Orthorhombic Ba2ScAsS3O3 from first principles

This crystal was modelled from Ba2ScAsO6 (Fm-3m) by replacing 50% of the O by S in an ordered pattern.

r2SCAN: meta-GGA DFT (our DFT code), gave the structure
HSE06: hybrid DFT (our DFT code), at the r2SCAN geometry
PBEsol: plane-wave DFT (our DFT code), relaxed for itself

Computing times, on virtual CPUs of a shared AMD EPYC server
Method | k-points | One run
r2SCAN (our DFT code) | 7×7×7 | 2.7 min on 1 CPU
r2SCAN (VASP) | 7×7×7 | not given
PBEsol (our DFT code) | 7×7×7 | 1.8 min on 1 CPU
SCAN (VASP) | 7×7×7 | not given
LMBJ (VASP) | 7×7×7 | not given
HSE06 (our DFT code) | 4×4×4 | 1.8 min on 2 CPUs
r2SCAN50 (our DFT code) | 4×4×4 | 4.4 min on 2 CPUs
One run is the wall time to compute the 10-atom cell from scratch, at fixed geometry with those k-points, plus any analysis of its bands, orbitals and charges, which differs between methods.

The cell's proportions changed by 32% as it relaxed. A machine-learned potential finds that this structure, once disturbed, distorts and gains at least 14 meV per atom. The formation energy's elemental references include the S8 molecule.

Band gap (eV): r2SCAN gives 1.56, HSE06 gives 2.20, PBEsol gives 0.81
Formation energy (eV/atom): r2SCAN gives −1.976, PBEsol gives −1.821
Volume per atom (Å³): r2SCAN gives 19.46, PBEsol gives 18.63
Harmonic-mean electron mass (m_e): r2SCAN gives 0.432

In r2SCAN the gap is direct; the valence edge is mainly S p. r2SCAN50 typically makes a semiconductor's gap 2.2 eV too wide. The hybrid r2SCAN50 in our DFT code disagrees on the band gap, giving 4.75 eV. LMBJ in the program VASP disagrees on the harmonic-mean electron mass, giving 0.690 m_e.

At 0 K, PBEsol finds it unstable, with imaginary vibration at the zone centre (down to 66i cm⁻¹).

The crystal is orthorhombic (Fmm2). Its primitive cell in fractional coordinates:
a, b, c = 7.176, 6.449, 6.209 Å; α, β, γ = 69.04°, 57.06°, 53.9°
O 0.7326 0.2884 0.2674
O 0.2884 0.7326 0.7116
O 0.2963 0.2963 0.7037
S 0.2532 0.7396 0.2604
S 0.7396 0.2532 0.7468
S 0.7599 0.7599 0.2401
Sc 0.9837 0.9837 0.0163
As 0.4614 0.4614 0.5386
Ba 0.2425 0.2425 0.2575
Ba 0.7425 0.7425 0.7575